Relaxed structures: Ti2Ni2Cu2InAl

In Ti2Ni2Cu2InAl, one Ti atom in 8 (14-fold site) was replaced by Ta or W. All runs used one cell of 32 atoms, in which the atoms and the lattice relaxed.

Ti2Ni2Cu2InAl (P-4m2), relaxed in PBEsol:
{"group": "P-4m2", "cell": {"a": 4.219, "c": 6.046}, "sites": [["Al", "1d", 0, 0, 0.5], ["Cu", "2g", 0, 0.5, 0.7316], ["In", "1b", 0.5, 0.5, 0], ["Ni", "2g", 0, 0.5, 0.2702], ["Ti", "1a", 0, 0, 0], ["Ti", "1c", 0.5, 0.5, 0.5]]}

Ti2Ni2Cu2InAl (P-4m2), relaxed in HSE06:
{"group": "P-4m2", "cell": {"a": 4.245, "c": 6.075}, "sites": [["Al", "1d", 0, 0, 0.5], ["Cu", "2g", 0, 0.5, 0.7326], ["In", "1b", 0.5, 0.5, 0], ["Ni", "2g", 0, 0.5, 0.2699], ["Ti", "1a", 0, 0, 0], ["Ti", "1c", 0.5, 0.5, 0.5]]}

Ta substituting for Ti (14-fold site) in Ti2Ni2Cu2InAl (P-4m2), 1 in 8, relaxed in r2SCAN:
{"group": "I-4m2", "cell": {"a": 8.493, "c": 12.133}, "sites": [["Al", "2c", 0, 0.5, 0.25], ["Al", "2d", 0, 0.5, 0.75], ["Al", "4e", 0, 0, 0.2499], ["Cu", "8i", 0, 0.2495, 0.3648], ["Cu", "8i", 0, 0.2518, 0.8655], ["In", "8g", 0.248, 0.248, 0.5], ["Ni", "8i", 0, 0.247, 0.133], ["Ni", "8i", 0, 0.2501, 0.6357], ["Ta", "2a", 0, 0, 0], ["Ti", "2b", 0, 0, 0.5], ["Ti", "4f", 0, 0.5, 0.0003], ["Ti", "8h", 0.2499, 0.2501, 0.25]]}

Ta substituting for Ti (14-fold site) in Ti2Ni2Cu2InAl (P-4m2), 1 in 8, relaxed in PBEsol:
{"group": "I-4m2", "cell": {"a": 8.457, "c": 12.078}, "sites": [["Al", "2c", 0, 0.5, 0.25], ["Al", "2d", 0, 0.5, 0.75], ["Al", "4e", 0, 0, 0.25], ["Cu", "8i", 0, 0.2496, 0.3651], ["Cu", "8i", 0, 0.252, 0.8657], ["In", "8g", 0.248, 0.248, 0.5], ["Ni", "8i", 0, 0.2473, 0.133], ["Ni", "8i", 0, 0.2501, 0.6356], ["Ta", "2a", 0, 0, 0], ["Ti", "2b", 0, 0, 0.5], ["Ti", "4f", 0, 0.5, 0.0004], ["Ti", "8h", 0.2499, 0.2501, 0.25]]}

Ta substituting for Ti (14-fold site) in Ti2Ni2Cu2InAl (P-4m2), 1 in 8, relaxed in HSE06:
{"group": "I-4m2", "cell": {"a": 8.503, "c": 12.15}, "sites": [["Al", "2c", 0, 0.5, 0.25], ["Al", "2d", 0, 0.5, 0.75], ["Al", "4e", 0, 0, 0.2493], ["Cu", "8i", 0, 0.2492, 0.3658], ["Cu", "8i", 0, 0.2529, 0.866], ["In", "8g", 0.2484, 0.2484, 0.5], ["Ni", "8i", 0, 0.2475, 0.1328], ["Ni", "8i", 0, 0.2499, 0.6354], ["Ta", "2a", 0, 0, 0], ["Ti", "2b", 0, 0, 0.5], ["Ti", "4f", 0, 0.5, 0.0005], ["Ti", "8h", 0.2499, 0.2501, 0.25]]}

W substituting for Ti (14-fold site) in Ti2Ni2Cu2InAl (P-4m2), 1 in 8, relaxed in r2SCAN:
{"group": "I-4m2", "cell": {"a": 8.481, "c": 12.105}, "sites": [["Al", "2c", 0, 0.5, 0.25], ["Al", "2d", 0, 0.5, 0.75], ["Al", "4e", 0, 0, 0.2489], ["Cu", "8i", 0, 0.2481, 0.3652], ["Cu", "8i", 0, 0.2517, 0.866], ["In", "8g", 0.2486, 0.2486, 0.5], ["Ni", "8i", 0, 0.2434, 0.131], ["Ni", "8i", 0, 0.2498, 0.6358], ["Ti", "2b", 0, 0, 0.5], ["Ti", "4f", 0, 0.5, 0.0006], ["Ti", "8h", 0.2497, 0.2503, 0.25], ["W", "2a", 0, 0, 0]]}

W substituting for Ti (14-fold site) in Ti2Ni2Cu2InAl (P-4m2), 1 in 8, relaxed in PBEsol:
{"group": "I-4m2", "cell": {"a": 8.446, "c": 12.051}, "sites": [["Al", "2c", 0, 0.5, 0.25], ["Al", "2d", 0, 0.5, 0.75], ["Al", "4e", 0, 0, 0.2488], ["Cu", "8i", 0, 0.2481, 0.3654], ["Cu", "8i", 0, 0.2521, 0.8661], ["In", "8g", 0.2485, 0.2485, 0.5], ["Ni", "8i", 0, 0.2441, 0.1312], ["Ni", "8i", 0, 0.2496, 0.6357], ["Ti", "2b", 0, 0, 0.5], ["Ti", "4f", 0, 0.5, 0.0007], ["Ti", "8h", 0.2496, 0.2504, 0.25], ["W", "2a", 0, 0, 0]]}

W substituting for Ti (14-fold site) in Ti2Ni2Cu2InAl (P-4m2), 1 in 8, relaxed in HSE06:
{"group": "I-4m2", "cell": {"a": 8.493, "c": 12.111}, "sites": [["Al", "2c", 0, 0.5, 0.25], ["Al", "2d", 0, 0.5, 0.75], ["Al", "4e", 0, 0, 0.2482], ["Cu", "8i", 0, 0.2479, 0.3663], ["Cu", "8i", 0, 0.2523, 0.8667], ["In", "8g", 0.2492, 0.2492, 0.5], ["Ni", "8i", 0, 0.244, 0.1309], ["Ni", "8i", 0, 0.2497, 0.6356], ["Ti", "2b", 0, 0, 0.5], ["Ti", "4f", 0, 0.5, 0.0005], ["Ti", "8h", 0.2499, 0.2501, 0.25], ["W", "2a", 0, 0, 0]]}
